Relaxed structures: Co4Fe3Ni

In Co4Fe3Ni, a fraction x of the Fe atoms was replaced by Ru. Every composition used one cell of 16 atoms with 6 of these sites, and the atoms and the lattice relaxed.

Co8FeRu5Ni2 (I-42m), spin-polarized, relaxed in r2SCAN (doubtful):
{"group": "I-42m", "cell": {"a": 5.162, "c": 14.448}, "sites": [["Co", "4c", 0, 0.5, 0], ["Co", "4d", 0, 0.5, 0.25], ["Co", "8i", 0.2456, 0.2456, 0.1291], ["Fe", "2a", 0, 0, 0], ["Ni", "4e", 0, 0, 0.2502], ["Ru", "2b", 0, 0, 0.5], ["Ru", "8i", 0.2476, 0.2476, 0.3721]]}

Co4Ru3Ni (P-4m2), spin-polarized, relaxed in PBEsol:
{"group": "P-4m2", "cell": {"a": 3.558, "c": 7.21}, "sites": [["Co", "1b", 0.5, 0.5, 0], ["Co", "1c", 0.5, 0.5, 0.5], ["Co", "2g", 0, 0.5, 0.2456], ["Ni", "1a", 0, 0, 0], ["Ru", "1d", 0, 0, 0.5], ["Ru", "2g", 0, 0.5, 0.7537]]}

Co4Ru3Ni (P-4m2), spin-polarized, relaxed in r2SCAN (doubtful):
{"group": "P-4m2", "cell": {"a": 3.668, "c": 7.163}, "sites": [["Co", "1b", 0.5, 0.5, 0], ["Co", "1c", 0.5, 0.5, 0.5], ["Co", "2g", 0, 0.5, 0.2407], ["Ni", "1a", 0, 0, 0], ["Ru", "1d", 0, 0, 0.5], ["Ru", "2g", 0, 0.5, 0.7543]]}
